Tetragonal LaLuV2O8 from first principles

LaLuV2O8 was modelled from YVO4 (I41/amd) by replacing 50% of the Y by La in an ordered pattern, then replacing Y by Lu.

VASP relaxed the cell in PBEsol, with PBE PAW potentials (O, V_sv, La, Lu_3), a 520 eV cutoff, Gaussian smearing of 0.02 eV. That geometry also served for the hybrid HSE06 (VASP) and PBE+U (GPAW; U = 3.25 eV on V 3d). A copy was also relaxed with the machine-learned potential PET-MAD-S 1.6.

Computing times, on virtual CPUs of a shared server
Method | k-points | One run
PBEsol (VASP) | 5×5×5 | not given
PBE+U (GPAW) | 5×5×5 | 5.3 min on 2 CPUs
r2SCAN (VASP) | 5×5×5 | not given
HSE06 (VASP) | 3×3×3 | not given
PET-MAD-S 1.6 | n/a | under 1 s on 1 CPU
One run is the wall time to compute the 12-atom cell from scratch, at fixed geometry with those k-points, plus any analysis of its bands, orbitals and charges, which differs between methods.

PBEsol (VASP): With the Lu_3 pseudopotential, Lu's bonds to O and F come out up to about 1% shorter than in all-electron runs with the same functional, and volumes up to 4% smaller.

The crystal is tetragonal, I-4m2 (No. 119), with a = 7.202 Å, c = 6.320 Å. Its sites are O 8i (0.324, 0, 0.069), 8i (0, 0.189, 0.335); V 2b (0, 0, 1/2), 2d (1/2, 0, 1/4); La 2a (0, 0, 0); Lu 2c (0, 1/2, 1/4). La has 8 O at 2.37 to 2.52 Å; Lu has 8 O at 2.30 to 2.38 Å; V has 4 O at 1.71 to 1.72 Å.

Property | Method and value
Band gap (eV) | PBEsol gives 2.89, HSE06 gives 4.44, PBE+U gives 3.22
Formation energy (eV/atom) | PBEsol gives −3.103
Volume per atom (Å³) | PBEsol gives 13.66, PET-MAD-S 1.6 gives 13.95
Bulk modulus (GPa) | PET-MAD-S 1.6 gives 117
Harmonic-mean electron mass (m_e) | PBEsol gives 1.171

In PBEsol the gap is nearly direct; the valence edge is mainly O p; the conduction edge is mainly V d.

At 0 K, PET-MAD-S 1.6 finds no imaginary vibration at the zone centre.